Relaxed structures from a DFT study of Ge on Te's site in TeO2 (P41212)

They can include metastable forms and reference structures, such as a clean host or a free molecule. Learned potentials proposed many of the starting structures, and made any amorphous part.

A periodic cell (GeO32Te15, charge -2), relaxed in r2SCAN:
48
Lattice="-9.6885 0 0 0 -9.6885 0 -4.8443 -4.8443 7.7035" pbc="T T T"
Ge -9.544 -9.549 0.002
Te -4.725 -9.537 0.003
Te -4.699 -4.697 0
O -7.83 -1.211 0.445
O -7.994 -6.041 0.497
O -3.107 -5.996 0.503
O -3.123 -1.147 0.522
O -4.157 -8.408 1.406
O -8.972 -3.607 1.4
O -4.124 -3.575 1.398
O -8.951 -8.444 1.462
Te -7.519 -7.242 1.899
Te -2.538 -7.143 1.89
Te -7.387 -2.276 1.885
Te -2.541 -2.24 1.935
O -6.108 -10.317 2.444
O -10.896 -5.523 2.413
O -6.087 -5.442 2.409
O -11.079 -10.328 2.556
O -3.751 -11.471 3.315
O -8.577 -11.429 3.258
O -3.637 -6.573 3.296
O -8.507 -6.574 3.384
Te -4.995 -4.971 3.835
Te -9.817 -9.84 3.87
Te -4.975 -9.819 3.853
Te -9.813 -4.968 3.851
O -11.417 -3.661 4.321
O -6.628 -8.595 4.389
O -11.416 -8.481 4.407
O -6.584 -3.732 4.447
O -5.484 -6.234 5.149
O -5.472 -10.951 5.263
O -10.288 -10.929 5.298
O -10.368 -6.051 5.29
Te -12.086 -12.365 5.806
Te -7.121 -12.23 5.819
Te -11.988 -7.38 5.812
Te -7.083 -7.385 5.768
O -13.289 -4.108 6.242
O -13.251 -9.002 6.297
O -8.42 -8.967 6.306
O -8.453 -4.129 6.303
O -10.885 -12.838 7.208
O -5.992 -7.967 7.181
O -10.84 -7.948 7.2
O -6.058 -12.673 7.261
Te -14.381 -9.568 7.7

A periodic cell (GeO32Te15), relaxed in r2SCAN:
48
Lattice="-9.6885 0 0 0 -9.6885 0 -4.8443 -4.8443 7.7035" pbc="T T T"
Te -4.707 -9.57 0.011
Ge -9.158 -9.158 0.001
Te -4.689 -4.688 0
O -8.451 -1.114 0.442
O -7.948 -5.981 0.533
O -3.078 -6.041 0.497
O -3.137 -1.171 0.493
O -4.144 -8.444 1.409
O -9.063 -3.598 1.437
O -4.12 -3.594 1.414
O -8.931 -8.334 1.524
Te -7.609 -2.177 1.825
Te -2.548 -7.15 1.925
Te -2.552 -2.256 1.923
Te -7.352 -7.066 1.964
O -6.199 -10.342 2.425
O -10.932 -5.543 2.445
O -6.053 -5.454 2.413
O -11.012 -10.315 2.468
O -3.738 -11.46 3.305
O -8.606 -11.435 3.343
O -3.681 -6.621 3.328
O -8.443 -6.537 3.409
Te -9.847 -9.779 3.842
Te -5.041 -9.885 3.852
Te -9.818 -4.973 3.851
Te -4.935 -5.003 3.861
O -11.38 -3.598 4.295
O -6.614 -8.58 4.401
O -11.464 -8.523 4.376
O -6.59 -3.761 4.361
O -5.471 -6.167 5.237
O -5.499 -11.042 5.28
O -10.299 -10.896 5.291
O -10.387 -6.086 5.258
Te -11.909 -12.196 5.741
Te -11.993 -7.39 5.778
Te -7.1 -7.394 5.783
Te -7.022 -12.452 5.879
O -13.175 -4.087 6.182
O -13.287 -8.988 6.294
O -8.439 -8.962 6.291
O -8.441 -4.22 6.266
O -10.822 -12.79 7.171
O -6.015 -7.98 7.212
O -10.886 -7.921 7.207
O -5.958 -13.294 7.261
Te -14.413 -9.55 7.692

A periodic cell (GeO32Te15, charge -1, atomic moments summing to 0.8 μB), relaxed in r2SCAN:
48
Lattice="-9.6885 0 0 0 -9.6885 0 -4.8443 -4.8443 7.7035" pbc="T T T"
O -7.974 -6.016 0.499
O -3.088 -6.025 0.486
O -8.056 -1.154 0.46
O -3.114 -1.156 0.5
O -4.147 -8.425 1.403
O -9.005 -3.6 1.415
O -4.117 -3.58 1.397
O -8.936 -8.402 1.463
Te -7.437 -7.154 1.919
Te -2.545 -7.145 1.904
Te -7.463 -2.241 1.875
Te -2.537 -2.245 1.923
O -6.136 -10.326 2.434
O -10.925 -5.526 2.428
O -6.092 -5.464 2.414
O -11.019 -10.327 2.493
O -3.729 -11.457 3.306
O -8.573 -11.44 3.312
O -3.671 -6.593 3.3
O -8.501 -6.576 3.372
Te -4.991 -9.838 3.847
Te -9.817 -4.975 3.847
Te -4.978 -4.979 3.834
Te -9.825 -9.819 3.86
O -11.402 -3.642 4.318
O -6.608 -8.573 4.389
O -11.437 -8.506 4.388
O -6.595 -3.727 4.383
O -5.476 -6.174 5.203
O -5.477 -10.981 5.26
O -10.31 -10.918 5.29
O -10.374 -6.073 5.27
Te -11.996 -12.285 5.777
Te -7.081 -12.306 5.822
Te -11.99 -7.385 5.788
Te -7.084 -7.381 5.773
O -13.236 -4.1 6.223
O -13.264 -8.992 6.293
O -8.419 -8.958 6.297
O -8.439 -4.16 6.282
O -5.988 -12.896 7.23
O -10.859 -12.822 7.195
O -5.995 -7.958 7.195
O -10.863 -7.931 7.202
Te -9.549 -14.397 7.702
Ge -14.203 -14.209 7.694
Te -14.394 -9.552 7.695
Te -9.533 -9.531 7.696

A periodic cell (GeO64Te31, charge -2), relaxed in r2SCAN:
96
Lattice="0 9.6885 -7.7035 9.6885 0 -7.7035 -9.6885 0 -7.7035" pbc="T T T"
O -1.396 8.985 -20.59
O 1.111 7.934 -19.821
Te -0.155 9.502 -19.287
Te 4.69 9.531 -19.24
O -1.748 6.002 -18.752
O -0.661 8.395 -17.835
O 4.159 8.392 -17.836
Te -2.278 7.122 -17.33
Te 2.544 7.082 -17.333
O -3.563 5.51 -16.808
O 1.246 5.489 -16.815
O -1.239 1.835 -15.862
O -1.166 6.593 -15.914
O 3.653 6.564 -15.9
Te 0.122 4.934 -15.405
Te -4.704 4.985 -15.407
O -7.855 8.449 -14.952
O 1.66 3.624 -14.904
O -3.13 3.684 -14.874
O -3.096 8.521 -14.901
O 1.723 8.495 -14.912
O 6.508 8.492 -14.886
O -4.178 6.124 -14.006
O 0.67 6.067 -14
O 5.499 6.058 -14
O 0.686 1.21 -13.941
Te 2.125 2.413 -13.508
Te -2.555 2.515 -13.513
Te -7.405 7.385 -13.519
Te -2.567 7.41 -13.484
Te 2.263 7.378 -13.488
Te 7.083 7.393 -13.47
O -6.11 4.125 -12.962
O -1.254 4.123 -12.988
O 3.531 4.207 -12.975
O -1.296 9.028 -12.978
O 3.555 9 -12.987
O -6.119 9 -12.949
O -3.665 3.058 -12.08
O 5.957 3.09 -12.09
O -3.689 7.939 -12.062
O 1.136 7.928 -12.098
O 5.919 7.876 -12.068
O 1.124 3.072 -12.027
Te -0.153 4.657 -11.556
Te 4.639 4.717 -11.585
Te 4.657 9.536 -11.556
Te -4.972 4.639 -11.526
Te -0.187 9.534 -11.527
O -1.759 1.137 -11.013
O 3.081 1.129 -11.023
O -1.811 5.92 -11.043
O -6.597 5.96 -11.021
O 3.06 6.026 -11.031
O 9 3.572 -10.161
O -0.704 8.294 -10.223
O -5.482 3.534 -10.134
O -0.689 3.556 -10.123
O 4.124 3.581 -10.148
O 4.123 8.436 -10.122
Te -7.275 2.125 -9.602
Te -2.309 2.263 -9.622
Te 2.553 2.288 -9.633
Te 7.386 2.284 -9.591
Te -2.295 7.083 -9.64
Te 2.516 7.134 -9.598
O -8.476 0.684 -9.169
O -3.619 0.669 -9.11
O 1.248 0.669 -9.112
O 6.066 0.659 -9.118
O -3.628 5.497 -9.11
O 1.25 5.5 -9.111
O -6.062 1.661 -8.207
O -1.191 1.723 -8.2
O 3.666 1.751 -8.21
O -1.194 6.508 -8.225
O 3.686 6.561 -8.236
Ge -9.584 0.1 -7.703
Te -4.753 0.122 -7.706
Te 0.128 0.127 -7.704
Te 4.956 0.119 -7.703
Te -4.749 4.939 -7.704
Te 0.12 4.955 -7.705
O -3.126 3.65 -7.211
O 1.751 3.664 -7.197
O -4.199 1.243 -6.296
O 0.671 1.246 -6.295
O 5.501 1.248 -6.296
O 0.66 6.064 -6.289
Te -2.606 2.543 -5.777
Te 2.288 2.552 -5.773
O -1.299 4.16 -5.274
O 1.127 3.079 -4.385
Te -0.157 4.69 -3.871
O 3.073 1.126 -3.381
O -1.753 1.113 -3.29

A periodic cell (GeO64Te31), relaxed in r2SCAN:
96
Lattice="0 9.6885 -7.7035 9.6885 0 -7.7035 -9.6885 0 -7.7035" pbc="T T T"
O -1.366 9.081 -20.673
O 1.014 7.928 -19.78
Te -0.233 9.59 -19.261
Te 4.596 9.55 -19.331
O -1.712 5.939 -18.69
O 4.09 8.418 -17.91
O -0.752 8.465 -17.841
Te 2.54 7.117 -17.363
Te -2.287 7.095 -17.323
O -3.594 5.491 -16.812
O 1.252 5.502 -16.822
O 3.682 6.596 -15.957
O -1.159 6.59 -15.899
Te -4.721 4.965 -15.407
Te 0.148 4.987 -15.392
O -8.553 8.542 -14.956
O -3.091 3.658 -14.895
O 1.765 3.723 -14.88
O -3.098 8.526 -14.916
O 1.75 8.526 -14.899
O 6.541 8.503 -14.909
O -4.196 6.091 -14.001
O 0.68 6.121 -13.984
O 5.527 6.118 -13.999
O 0.74 1.38 -13.903
Te -7.676 7.496 -13.584
Te -2.572 2.56 -13.457
Te -2.594 7.4 -13.491
Te 2.308 7.388 -13.509
Te 7.126 7.422 -13.483
Te 2.315 2.62 -13.442
O -1.245 4.14 -12.96
O -6.124 4.163 -12.975
O 3.637 4.226 -12.975
O -1.225 8.936 -12.972
O 3.589 9.008 -12.985
O -6.262 9.065 -13.029
O -3.701 3.115 -12.068
O 1.21 7.902 -12.058
O 5.987 7.894 -12.055
O -3.752 7.974 -12.125
O 5.992 3.044 -12.02
O 1.222 3.189 -12.011
Te -4.998 4.746 -11.579
Te -0.098 9.455 -11.553
Te 4.725 9.535 -11.57
Te -0.153 4.724 -11.541
Te 4.746 4.69 -11.533
O -6.497 1.224 -11.1
O -1.784 1.213 -11.053
O 3.039 1.176 -11.059
O -6.642 5.995 -11.092
O -1.793 5.989 -11.057
O 3.117 5.989 -11.043
O 4.142 8.445 -10.15
O 9.066 3.428 -10.079
O -5.463 3.639 -10.134
O -0.681 3.591 -10.124
O 4.163 3.567 -10.134
O -0.608 8.324 -10.14
Te -7.066 2.314 -9.668
Te 2.562 7.117 -9.652
Te -2.299 2.309 -9.601
Te 2.549 2.29 -9.619
Te -2.265 7.125 -9.627
Te 7.499 2.011 -9.526
O -8.302 0.736 -9.205
O 6.059 0.597 -9.147
O -3.563 0.678 -9.127
O 1.257 0.675 -9.118
O -3.568 5.525 -9.111
O 1.246 5.512 -9.106
O 8.548 1.136 -8.154
O 3.684 1.726 -8.223
O -5.96 1.767 -8.231
O -1.159 1.751 -8.212
O -1.183 6.54 -8.202
O 3.663 6.597 -8.216
Te -4.7 0.147 -7.72
Te 0.138 0.138 -7.704
Te 4.951 0.104 -7.686
Ge -9.18 0.504 -7.703
Te 0.106 4.949 -7.723
Te -4.694 4.993 -7.704
O -3.093 3.679 -7.154
O 1.727 3.68 -7.185
O -4.185 1.248 -6.288
O 5.514 1.242 -6.3
O 0.677 1.254 -6.288
O 0.599 6.054 -6.259
Te 2.29 2.548 -5.787
Te -2.571 2.539 -5.746
O -1.273 4.09 -5.199
O 1.175 3.037 -4.349
Te -0.138 4.596 -3.78
O -1.757 1.016 -3.332

A periodic cell (GeO64Te31, charge -1, atomic moments summing to 0.8 μB), relaxed in r2SCAN:
96
Lattice="0 9.6885 -7.7035 9.6885 0 -7.7035 -9.6885 0 -7.7035" pbc="T T T"
O -1.336 9.024 -20.656
O 1.1 7.937 -19.787
Te -0.166 9.538 -19.278
Te 4.672 9.542 -19.273
O -1.738 5.981 -18.731
O 4.149 8.408 -17.862
O -0.687 8.422 -17.845
Te -2.277 7.12 -17.33
Te 2.552 7.106 -17.342
O -3.578 5.517 -16.812
O 1.255 5.508 -16.818
O -1.161 6.59 -15.912
O 3.674 6.581 -15.922
Te -4.705 4.982 -15.407
Te 0.141 4.967 -15.401
O -3.099 3.669 -14.896
O 1.72 3.675 -14.897
O -8.066 8.522 -14.938
O -3.098 8.525 -14.902
O 1.738 8.516 -14.901
O 6.553 8.508 -14.904
O -4.17 6.107 -14
O 0.676 6.098 -13.993
O 5.519 6.097 -14.001
O 0.716 1.286 -13.939
Te -2.559 2.538 -13.487
Te 2.22 2.513 -13.483
Te -7.483 7.433 -13.529
Te -2.568 7.409 -13.482
Te 2.281 7.394 -13.486
Te 7.117 7.41 -13.481
O -6.116 4.153 -12.969
O -1.261 4.151 -12.97
O 3.569 4.203 -12.969
O -6.155 9.029 -12.981
O -1.268 9.001 -12.966
O 3.572 9.008 -12.978
O -3.685 3.085 -12.079
O 5.981 3.079 -12.064
O -3.709 7.947 -12.082
O 1.161 7.925 -12.074
O 5.972 7.911 -12.07
O 1.158 3.111 -12.034
Te -0.147 4.693 -11.551
Te 4.686 4.702 -11.564
Te 4.694 9.54 -11.559
Te -4.987 4.685 -11.546
Te -0.15 9.522 -11.534
O -6.574 1.16 -11.077
O 3.076 1.147 -11.036
O -1.762 1.161 -11.036
O -6.607 5.982 -11.046
O -1.774 5.973 -11.039
O 3.087 6.005 -11.03
O -0.663 8.354 -10.154
O 9.03 3.535 -10.128
O -5.486 3.57 -10.138
O -0.68 3.573 -10.131
O 4.153 3.574 -10.139
O 4.151 8.428 -10.138
Te -7.174 2.218 -9.625
Te 7.436 2.205 -9.579
Te -2.293 2.28 -9.622
Te 2.558 2.284 -9.625
Te -2.276 7.116 -9.627
Te 2.54 7.129 -9.622
O -8.397 0.709 -9.171
O 6.078 0.646 -9.131
O -3.588 0.674 -9.116
O 1.259 0.674 -9.113
O -3.588 5.517 -9.109
O 1.254 5.517 -9.109
O 8.529 1.623 -8.173
O -6.01 1.72 -8.212
O -1.17 1.737 -8.209
O 3.679 1.741 -8.211
O -1.177 6.552 -8.205
O 3.672 6.589 -8.214
Te -4.72 0.139 -7.709
Te 0.137 0.135 -7.703
Te 4.972 0.122 -7.701
Ge -9.385 0.299 -7.704
Te -4.715 4.971 -7.704
Te 0.124 4.97 -7.705
O -3.107 3.67 -7.188
O 1.741 3.675 -7.196
O -4.178 1.251 -6.29
O 0.676 1.256 -6.293
O 5.519 1.251 -6.296
O 0.648 6.073 -6.273
Te -2.582 2.55 -5.767
Te 2.284 2.556 -5.78
O -1.282 4.148 -5.247
O 1.146 3.074 -4.371
Te -0.145 4.671 -3.837
O -1.75 1.101 -3.323

A periodic cell (GeO32Te15), relaxed in HSE06:
48
Lattice="-9.6885 0 0 0 -9.6885 0 -4.8443 -4.8443 7.7035" pbc="T T T"
Te -4.689 -9.556 0.017
Ge -9.153 -9.154 0
Te -4.674 -4.674 0
O -7.951 -5.963 0.532
O -3.088 -6.035 0.504
O -3.15 -1.172 0.499
O -8.505 -1.091 0.451
O -4.124 -8.44 1.404
O -9.063 -3.584 1.429
O -4.109 -3.591 1.409
O -8.92 -8.319 1.485
Te -7.645 -2.147 1.811
Te -2.559 -7.13 1.926
Te -2.57 -2.243 1.926
Te -7.375 -7.052 1.952
O -6.203 -10.351 2.429
O -10.929 -5.55 2.448
O -6.05 -5.464 2.414
O -11.022 -10.324 2.479
O -3.743 -11.453 3.301
O -8.616 -11.423 3.329
O -3.675 -6.607 3.325
O -8.45 -6.527 3.393
Te -9.866 -9.792 3.847
Te -5.057 -9.901 3.852
Te -9.83 -4.986 3.853
Te -4.948 -5.022 3.856
O -11.371 -3.605 4.312
O -6.608 -8.586 4.403
O -11.451 -8.518 4.379
O -6.578 -3.77 4.375
O -5.48 -6.177 5.225
O -5.507 -11.046 5.275
O -10.309 -10.893 5.29
O -10.395 -6.084 5.258
Te -11.896 -12.218 5.752
Te -11.975 -7.402 5.778
Te -7.088 -7.413 5.777
Te -6.992 -12.487 5.893
O -13.162 -4.075 6.22
O -13.285 -8.969 6.3
O -8.435 -8.953 6.296
O -8.428 -4.219 6.276
O -10.805 -12.794 7.172
O -6.016 -7.994 7.205
O -10.879 -7.932 7.2
O -5.934 -13.348 7.253
Te -14.401 -9.533 7.687

A periodic cell (GeO32Te15, charge -1, net moment 1 μB), relaxed in HSE06:
48
Lattice="-9.6885 0 0 0 -9.6885 0 -4.8443 -4.8443 7.7035" pbc="T T T"
Te -4.689 -9.535 0
O -7.976 -6.005 0.503
O -3.097 -6.021 0.489
O -8.063 -1.151 0.462
O -3.122 -1.157 0.503
O -4.133 -8.426 1.401
O -9 -3.598 1.413
O -4.11 -3.585 1.397
O -8.927 -8.394 1.452
Te -7.461 -7.146 1.911
Te -2.561 -7.125 1.905
Te -7.483 -2.224 1.87
Te -2.555 -2.233 1.926
O -6.138 -10.338 2.435
O -10.925 -5.533 2.43
O -6.088 -5.475 2.42
O -11.022 -10.341 2.489
O -8.575 -11.424 3.307
O -3.731 -11.445 3.303
O -3.668 -6.581 3.302
O -8.502 -6.562 3.363
Te -5.01 -9.857 3.846
Te -9.831 -4.988 3.846
Te -4.994 -4.997 3.841
Te -9.841 -9.835 3.851
O -11.394 -3.646 4.329
O -6.596 -8.573 4.392
O -11.424 -8.505 4.386
O -6.579 -3.73 4.389
O -5.492 -6.176 5.208
O -5.491 -10.982 5.259
O -10.32 -10.918 5.28
O -10.381 -6.074 5.266
Te -11.99 -12.306 5.785
Te -7.067 -12.325 5.826
Te -11.968 -7.405 5.789
Te -7.074 -7.4 5.77
O -13.23 -4.091 6.236
O -13.265 -8.979 6.294
O -8.424 -8.953 6.297
O -8.437 -4.156 6.285
O -5.986 -12.907 7.227
O -10.847 -12.823 7.19
O -5.996 -7.967 7.192
O -10.86 -7.941 7.202
Ge -14.184 -14.191 7.697
Te -14.374 -9.535 7.695
Te -9.52 -9.52 7.696

A periodic cell (GeO32Te15, charge -2), relaxed in HSE06:
48
Lattice="-9.6885 0 0 0 -9.6885 0 -4.8443 -4.8443 7.7035" pbc="T T T"
Ge -9.533 -9.538 0.002
Te -4.712 -9.525 0.002
Te -4.683 -4.682 0
O -7.835 -1.218 0.448
O -8.004 -6.04 0.5
O -3.118 -5.996 0.505
O -3.133 -1.147 0.526
O -8.936 -8.439 1.449
O -4.148 -8.409 1.401
O -8.963 -3.611 1.397
O -4.111 -3.573 1.393
Te -7.536 -7.224 1.9
Te -2.555 -7.129 1.888
Te -7.402 -2.266 1.881
Te -2.559 -2.221 1.94
O -6.11 -10.332 2.448
O -10.901 -5.534 2.416
O -6.077 -5.444 2.411
O -11.074 -10.341 2.558
O -3.752 -11.458 3.314
O -8.577 -11.417 3.25
O -3.636 -6.563 3.293
O -8.513 -6.563 3.375
Te -5.009 -4.982 3.832
Te -9.827 -9.851 3.874
Te -4.99 -9.834 3.852
Te -9.833 -4.989 3.852
O -11.408 -3.668 4.329
O -6.613 -8.595 4.391
O -11.407 -8.481 4.41
O -6.572 -3.732 4.454
O -5.495 -6.23 5.147
O -5.488 -10.952 5.257
O -10.289 -10.921 5.294
O -10.38 -6.056 5.288
Te -12.07 -12.38 5.804
Te -7.11 -12.247 5.824
Te -11.972 -7.399 5.815
Te -7.067 -7.4 5.764
O -13.253 -8.992 6.303
O -8.418 -8.955 6.311
O -13.282 -4.094 6.255
O -8.456 -4.119 6.305
O -10.885 -12.849 7.205
O -10.841 -7.96 7.2
O -5.991 -7.977 7.177
O -6.065 -12.678 7.258
Te -14.369 -9.558 7.702

A periodic cell (GeO32Te15), relaxed in DD-RSH-CAM:
48
Lattice="-9.6885 0 0 0 -9.6885 0 -4.8443 -4.8443 7.7035" pbc="T T T"
Te -4.661 -9.524 0.023
Ge -9.129 -9.129 0
Te -4.657 -4.657 0
O -3.103 -5.983 0.549
O -8.571 -1.05 0.496
O -3.172 -1.146 0.53
O -7.936 -5.893 0.573
O -4.101 -8.406 1.377
O -8.906 -8.242 1.442
O -9.076 -3.55 1.401
O -4.117 -3.562 1.382
Te -7.695 -2.123 1.795
Te -2.579 -7.093 1.928
Te -7.398 -7.017 1.949
Te -2.615 -2.227 1.928
O -6.06 -5.466 2.446
O -6.243 -10.376 2.457
O -11.079 -10.338 2.511
O -10.95 -5.554 2.477
O -3.788 -11.455 3.276
O -8.662 -11.41 3.286
O -3.685 -6.593 3.311
O -8.472 -6.505 3.368
Te -9.904 -9.813 3.833
Te -5.095 -9.939 3.852
Te -4.97 -5.059 3.871
Te -9.845 -5 3.852
O -11.35 -3.627 4.337
O -6.611 -8.632 4.428
O -11.437 -8.528 4.393
O -6.566 -3.817 4.418
O -5.532 -11.087 5.247
O -5.494 -6.234 5.193
O -10.399 -6.105 5.228
O -10.311 -10.904 5.258
Te -11.862 -12.242 5.755
Te -7.071 -7.459 5.777
Te -11.938 -7.423 5.776
Te -6.967 -12.54 5.909
O -8.406 -8.961 6.322
O -13.25 -8.945 6.327
O -8.395 -4.232 6.303
O -13.085 -4.062 6.263
O -10.736 -12.779 7.131
O -5.894 -13.415 7.207
O -5.99 -8.016 7.175
O -10.827 -7.947 7.156
Te -14.369 -9.505 7.681

A periodic cell (GeO32Te15, charge -1, net moment 1 μB), relaxed in DD-RSH-CAM:
48
Lattice="-9.6885 0 0 0 -9.6885 0 -4.8443 -4.8443 7.7035" pbc="T T T"
Te -4.665 -9.512 0
O -7.978 -5.959 0.539
O -3.109 -5.99 0.524
O -8.076 -1.115 0.5
O -3.135 -1.133 0.535
O -4.118 -8.399 1.372
O -8.919 -8.343 1.406
O -9.003 -3.563 1.382
O -4.112 -3.561 1.371
Te -7.488 -7.121 1.907
Te -2.581 -7.098 1.911
Te -7.507 -2.203 1.869
Te -2.586 -2.216 1.929
O -6.097 -5.482 2.449
O -11.058 -10.361 2.514
O -6.169 -10.352 2.466
O -10.952 -5.538 2.458
O -8.608 -11.405 3.272
O -3.761 -11.435 3.276
O -3.686 -6.572 3.285
O -8.531 -6.547 3.329
Te -9.869 -9.859 3.845
Te -5.035 -9.88 3.846
Te -9.853 -5.009 3.846
Te -5.015 -5.024 3.849
O -6.588 -8.602 4.417
O -11.415 -8.526 4.406
O -6.56 -3.763 4.422
O -11.387 -3.68 4.361
O -5.508 -11.012 5.228
O -10.324 -10.935 5.249
O -5.514 -6.21 5.182
O -10.383 -6.104 5.237
Te -7.044 -12.352 5.826
Te -11.963 -12.336 5.788
Te -11.942 -7.424 5.783
Te -7.058 -7.43 5.767
O -13.239 -8.964 6.324
O -8.401 -8.956 6.322
O -8.403 -4.16 6.313
O -13.182 -4.081 6.285
O -5.953 -12.921 7.194
O -10.8 -12.822 7.156
O -10.829 -7.955 7.165
O -5.973 -7.98 7.159
Ge -14.167 -14.171 7.698
Te -14.355 -9.513 7.693
Te -9.502 -9.504 7.697

A periodic cell (GeO32Te15, charge -2), relaxed in DD-RSH-CAM:
48
Lattice="-9.6885 0 0 0 -9.6885 0 -4.8443 -4.8443 7.7035" pbc="T T T"
Ge -9.507 -9.512 0.002
Te -4.69 -9.497 0.002
Te -4.657 -4.656 0
O -8.011 -6.01 0.529
O -3.125 -5.972 0.53
O -7.842 -1.2 0.473
O -3.148 -1.121 0.556
O -8.927 -8.408 1.417
O -4.139 -8.382 1.377
O -8.956 -3.588 1.373
O -4.105 -3.551 1.371
Te -7.558 -7.2 1.896
Te -2.581 -7.102 1.89
Te -7.429 -2.246 1.888
Te -2.586 -2.198 1.943
O -10.926 -5.545 2.443
O -6.091 -5.452 2.441
O -6.136 -10.347 2.473
O -11.102 -10.356 2.582
O -8.606 -11.401 3.225
O -3.776 -11.446 3.291
O -8.539 -6.553 3.344
O -3.659 -6.552 3.274
Te -5.028 -5.006 3.843
Te -9.85 -9.87 3.863
Te -5.018 -9.862 3.852
Te -9.856 -5.012 3.852
O -6.601 -8.618 4.415
O -11.397 -8.503 4.428
O -11.397 -3.694 4.36
O -6.556 -3.761 4.479
O -5.511 -6.258 5.123
O -5.503 -10.979 5.232
O -10.297 -10.934 5.264
O -10.391 -6.082 5.261
Te -12.046 -12.402 5.809
Te -7.089 -12.273 5.817
Te -11.945 -7.426 5.812
Te -7.044 -7.427 5.761
O -13.227 -8.983 6.327
O -8.395 -8.948 6.333
O -13.252 -4.085 6.286
O -8.433 -4.111 6.329
O -5.965 -7.992 7.147
O -10.855 -12.856 7.175
O -6.047 -12.685 7.233
O -10.816 -7.967 7.175
Te -14.342 -9.535 7.702

A periodic cell (GeO32Te15), relaxed in r2SCAN:
48
Lattice="-9.6885 0 0 0 -9.6885 0 -4.8443 -4.8443 7.7035" pbc="T T T"
Te -4.702 -9.559 0.016
Ge -9.169 -9.168 0
Te -4.688 -4.689 0.002
O -3.072 -6.031 0.506
O -7.919 -5.944 0.531
O -3.146 -1.168 0.487
O -8.536 -1.127 0.473
O -4.134 -8.442 1.411
O -4.12 -3.586 1.412
O -8.95 -8.275 1.495
O -9.075 -3.6 1.452
Te -7.637 -2.184 1.829
Te -2.543 -7.145 1.928
Te -2.561 -2.252 1.918
Te -7.359 -7.065 1.95
O -6.205 -10.345 2.428
O -10.929 -5.539 2.447
O -6.033 -5.457 2.398
O -11.021 -10.306 2.474
O -3.745 -11.463 3.303
O -3.669 -6.619 3.336
O -8.615 -11.445 3.357
O -8.437 -6.527 3.402
Te -5.04 -9.884 3.854
Te -9.856 -9.778 3.85
Te -9.81 -4.966 3.852
Te -4.935 -5.011 3.854
O -6.602 -3.769 4.346
O -11.371 -3.592 4.3
O -6.621 -8.59 4.401
O -11.462 -8.51 4.369
O -5.465 -6.177 5.23
O -5.5 -11.05 5.278
O -10.301 -10.876 5.305
O -10.383 -6.083 5.258
Te -11.909 -12.202 5.752
Te -11.986 -7.386 5.779
Te -7.098 -7.407 5.786
Te -7.027 -12.481 5.874
O -13.119 -4.105 6.208
O -13.286 -8.976 6.293
O -8.429 -8.967 6.294
O -8.444 -4.231 6.252
O -5.972 -13.38 7.231
O -10.789 -12.762 7.171
O -6.013 -7.988 7.218
O -10.872 -7.916 7.2
Te -14.404 -9.544 7.686
